Relaxed structures: AlSe2

The crystal structure of AlSe2 was changed from P1 to trigonal prismatic (2H), octahedral (1T) or pyrite. The composition was held, and the atoms and the lattice relaxed within each structure's symmetry.

AlSe2 (P1), relaxed in r2SCAN+D3(BJ) (VASP):
6
Lattice="3.8417 0.015 -0.053 0.7301 -0.0796 -5.9633 0.2513 6.4352 -2.4743" pbc="T T T"
Se 1.407 4.285 -7.603
Al 0.737 -0.034 -5.974
Se 2.639 1.479 -5.983
Al 1.831 4.697 -5.319
Se 3.764 6.174 -4.925
Se 1.965 2.709 -4.01

AlSe2 (P1), relaxed in rev-vdW-DF2 (VASP):
6
Lattice="3.8563 -0.018 0.0047 0.6455 -0.1035 -5.8613 0.1607 6.4243 -2.4136" pbc="T T T"
Se 2.561 1.438 -5.822
Al 1.781 4.661 -5.211
Se 3.723 6.174 -4.861
Se 1.832 2.731 -3.791
Se 0.542 4.268 -1.63
Al 3.854 0.018 -0.015

AlSe2 (P63/mmc), unstable to distortion according to a learned potential, relaxed in r2SCAN+D3(BJ) (VASP):
{"group": "P6_3/mmc", "cell": {"a": 3.622, "c": 11.091}, "sites": [["Al", "2c", "1/3", "2/3", 0.25], ["Se", "4f", "1/3", "2/3", 0.6164]]}

AlSe2 (P63/mmc), unstable to distortion according to a learned potential, relaxed in rev-vdW-DF2 (VASP):
{"group": "P6_3/mmc", "cell": {"a": 3.634, "c": 11.122}, "sites": [["Al", "2c", "1/3", "2/3", 0.25], ["Se", "4f", "1/3", "2/3", 0.6136]]}

AlSe2 (P-3m1), unstable to distortion according to a learned potential, relaxed in r2SCAN+D3(BJ) (VASP):
{"group": "P-3m1", "cell": {"a": 3.732, "c": 5.128}, "sites": [["Al", "1a", 0, 0, 0], ["Se", "2d", "1/3", "2/3", 0.2627]]}

AlSe2 (P-3m1), unstable to distortion according to a learned potential, relaxed in rev-vdW-DF2 (VASP):
{"group": "P-3m1", "cell": {"a": 3.761, "c": 5.113}, "sites": [["Al", "1a", 0, 0, 0], ["Se", "2d", "1/3", "2/3", 0.2684]]}

AlSe2 (Pa-3), unstable to distortion according to a learned potential, relaxed in r2SCAN+D3(BJ) (VASP):
{"group": "Pa-3", "cell": {"a": 6.171}, "sites": [["Al", "4a", 0, 0, 0], ["Se", "8c", 0.1352, 0.6352, 0.8648]]}

AlSe2 (Pa-3), unstable to distortion according to a learned potential, relaxed in rev-vdW-DF2 (VASP):
{"group": "Pa-3", "cell": {"a": 6.228}, "sites": [["Al", "4a", 0, 0, 0], ["Se", "8c", 0.1352, 0.6352, 0.8648]]}
